Relaxed structures: Zn3S2Se

A uniaxial stress strained Zn3S2Se along [010]. Positive strain is tensile. Indices refer to the conventional cell of the ordered crystal (C222). On the hexagonal axes of the simpler crystal in which S and Se aren't told apart, [010] is of the type <10-10>. The atoms and the rest of the lattice relaxed, so that the only stress is the imposed one.

Zn3S2Se (C222), relaxed in PBE (Quantum ESPRESSO):
{"group": "C222", "cell": {"a": 3.836, "b": 6.762, "c": 8.866}, "sites": [["S", "4k", 0.25, 0.25, 0.3385], ["Se", "2b", 0, 0.5, 0], ["Zn", "2c", 0, 0.5, 0.5], ["Zn", "4k", 0.25, 0.25, 0.8241]]}

Zn3S2Se (C222), -2.4% uniaxial strain along [010], relaxed in PBE (Quantum ESPRESSO):
{"group": "C222", "cell": {"a": 3.859, "b": 6.6, "c": 8.932}, "sites": [["S", "4k", 0.25, 0.25, 0.3377], ["Se", "2b", 0, 0.5, 0], ["Zn", "2c", 0, 0.5, 0.5], ["Zn", "4k", 0.25, 0.25, 0.8228]]}

Zn3S2Se (C222), -1.2% uniaxial strain along [010], relaxed in PBE (Quantum ESPRESSO):
{"group": "C222", "cell": {"a": 3.847, "b": 6.681, "c": 8.899}, "sites": [["S", "4k", 0.25, 0.25, 0.3381], ["Se", "2b", 0, 0.5, 0], ["Zn", "2c", 0, 0.5, 0.5], ["Zn", "4k", 0.25, 0.25, 0.8234]]}

Zn3S2Se (C222), +1.2% uniaxial strain along [010], relaxed in PBE (Quantum ESPRESSO):
{"group": "C222", "cell": {"a": 3.826, "b": 6.843, "c": 8.833}, "sites": [["S", "4k", 0.25, 0.25, 0.3388], ["Se", "2b", 0, 0.5, 0], ["Zn", "2c", 0, 0.5, 0.5], ["Zn", "4k", 0.25, 0.25, 0.8247]]}

Zn3S2Se (C222), +2.4% uniaxial strain along [010], relaxed in PBE (Quantum ESPRESSO):
{"group": "C222", "cell": {"a": 3.817, "b": 6.924, "c": 8.8}, "sites": [["S", "4k", 0.25, 0.25, 0.339], ["Se", "2b", 0, 0.5, 0], ["Zn", "2c", 0, 0.5, 0.5], ["Zn", "4k", 0.25, 0.25, 0.8253]]}

Zn3S2Se (C222), +2.4% uniaxial strain along [010], other dimensions held, relaxed in PBE (Quantum ESPRESSO):
{"group": "C222", "cell": {"a": 3.836, "b": 6.924, "c": 8.866}, "sites": [["S", "4k", 0.25, 0.25, 0.3389], ["Se", "2b", 0, 0.5, 0], ["Zn", "2c", 0, 0.5, 0.5], ["Zn", "4k", 0.25, 0.25, 0.8251]]}
